Relaxed structures: Ru2PtCuAl2

Films of Ru2PtCuAl2 with (110) faces were cut to different thicknesses. Each has the bulk's composition, and bare surfaces. Indices refer to the conventional cell of the ordered crystal (P4/mmm). The in-plane lattice was held at the bulk's, and all atoms relaxed.

The (110) surface of Ru2PtCuAl2 (P4/mmm), 4.3 Å film, relaxed in r2SCAN:
12
Lattice="8.8267 0 0 0 4.2638 0 0 0 15.1275" pbc="T T F"
Cu 4.413 2.132 5.96
Al 1.435 2.132 6.353
Al 7.391 2.132 6.353
Pt 0 0 6.536
Ru 3.13 0 6.925
Ru 5.697 0 6.925
Ru 3.13 2.132 8.203
Ru 5.697 2.132 8.203
Pt 0 2.132 8.592
Al 1.435 0 8.775
Al 7.391 0 8.775
Cu 4.413 0 9.167

The (110) surface of Ru2PtCuAl2 (P4/mmm), 4.3 Å film, relaxed in PBEsol:
12
Lattice="8.7963 0 0 0 4.2538 0 0 0 15.1275" pbc="T T F"
Cu 4.398 2.127 5.955
Al 1.443 2.127 6.33
Al 7.353 2.127 6.33
Pt 0 0 6.555
Ru 3.133 0 6.926
Ru 5.663 0 6.926
Ru 3.133 2.127 8.202
Ru 5.663 2.127 8.202
Pt 0 2.127 8.573
Al 1.443 0 8.798
Al 7.353 0 8.798
Cu 4.398 0 9.173

The (110) surface of Ru2PtCuAl2 (P4/mmm), 6.4 Å film, relaxed in r2SCAN:
18
Lattice="8.8267 0 0 0 4.2638 0 0 0 17.2549" pbc="T T F"
Al 1.571 2.132 6.438
Al 7.256 2.132 6.438
Pt 0 0 6.55
Ru 3.007 0 6.597
Ru 5.819 0 6.597
Cu 4.413 2.132 6.553
Al 1.543 0 8.627
Cu 4.413 0 8.627
Al 7.283 0 8.627
Pt 0 2.132 8.627
Ru 2.881 2.132 8.627
Ru 5.945 2.132 8.627
Pt 0 0 10.705
Ru 3.007 0 10.658
Ru 5.819 0 10.658
Cu 4.413 2.132 10.702
Al 1.571 2.132 10.817
Al 7.256 2.132 10.817

The (110) surface of Ru2PtCuAl2 (P4/mmm), 6.4 Å film, relaxed in PBEsol:
18
Lattice="8.7963 0 0 0 4.2538 0 0 0 17.2549" pbc="T T F"
Al 1.567 2.127 6.417
Al 7.23 2.127 6.417
Cu 4.398 2.127 6.538
Pt 0 0 6.551
Ru 2.996 0 6.615
Ru 5.8 0 6.615
Al 1.526 0 8.627
Cu 4.398 0 8.627
Al 7.27 0 8.627
Pt 0 2.127 8.627
Ru 2.894 2.127 8.627
Ru 5.903 2.127 8.627
Ru 2.996 0 10.64
Ru 5.8 0 10.64
Pt 0 0 10.704
Cu 4.398 2.127 10.717
Al 1.567 2.127 10.838
Al 7.23 2.127 10.838

The (110) surface of Ru2PtCuAl2 (P4/mmm), 8.5 Å film, relaxed in r2SCAN:
24
Lattice="8.8267 0 0 0 4.2638 0 0 0 19.3824" pbc="T T F"
Al 1.502 2.132 6.35
Cu 4.413 2.132 6.328
Al 7.324 2.132 6.35
Pt 0 0 6.617
Ru 3.015 0 6.699
Ru 5.812 0 6.699
Ru 2.975 2.132 8.432
Ru 5.851 2.132 8.432
Pt 0 2.132 8.628
Al 1.588 0 8.727
Al 7.239 0 8.727
Cu 4.413 0 8.809
Cu 4.413 2.132 10.574
Al 1.588 2.132 10.655
Al 7.239 2.132 10.655
Pt 0 0 10.754
Ru 2.975 0 10.951
Ru 5.851 0 10.951
Ru 3.015 2.132 12.683
Ru 5.812 2.132 12.683
Pt 0 2.132 12.765
Al 1.502 0 13.033
Al 7.324 0 13.033
Cu 4.413 0 13.054

The (110) surface of Ru2PtCuAl2 (P4/mmm), 8.5 Å film, relaxed in PBEsol:
24
Lattice="8.7963 0 0 0 4.2538 0 0 0 19.3824" pbc="T T F"
Al 1.509 2.127 6.314
Cu 4.398 2.127 6.295
Al 7.288 2.127 6.314
Pt 0 0 6.63
Ru 3.024 0 6.724
Ru 5.772 0 6.724
Ru 2.976 2.127 8.406
Ru 5.821 2.127 8.406
Pt 0 2.127 8.61
Al 1.583 0 8.744
Al 7.213 0 8.744
Cu 4.398 0 8.844
Cu 4.398 2.127 10.539
Al 1.583 2.127 10.639
Al 7.213 2.127 10.639
Pt 0 0 10.772
Ru 2.976 0 10.977
Ru 5.821 0 10.977
Ru 3.024 2.127 12.658
Ru 5.772 2.127 12.658
Pt 0 2.127 12.752
Al 1.509 0 13.068
Cu 4.398 0 13.088
Al 7.288 0 13.068
